Relaxed structures: CoCu3Al

In CoCu3Al, every Co atom was replaced by Ni or Ru. Each began in the structure of CoCu3Al, and the atoms and the lattice relaxed within its symmetry.

CoCu3Al (I4mm), spin-polarized, unstable to distortion according to a learned potential, relaxed in PBEsol:
{"group": "I4mm", "cell": {"a": 2.921, "c": 13.681}, "sites": [["Al", "2a", 0, 0, 0.8023], ["Co", "2a", 0, 0, 0.0011], ["Cu", "2a", 0, 0, 0.1958], ["Cu", "2a", 0, 0, 0.4037], ["Cu", "2a", 0, 0, 0.5972]]}

RuCu3Al (I4mm), held on the lattice of CoCu3Al, relaxed in PBEsol:
{"group": "I4mm", "cell": {"a": 2.921, "c": 13.683}, "sites": [["Al", "2a", 0, 0, 0.8003], ["Cu", "2a", 0, 0, 0.1991], ["Cu", "2a", 0, 0, 0.3935], ["Cu", "2a", 0, 0, 0.6064], ["Ru", "2a", 0, 0, 0.0008]]}
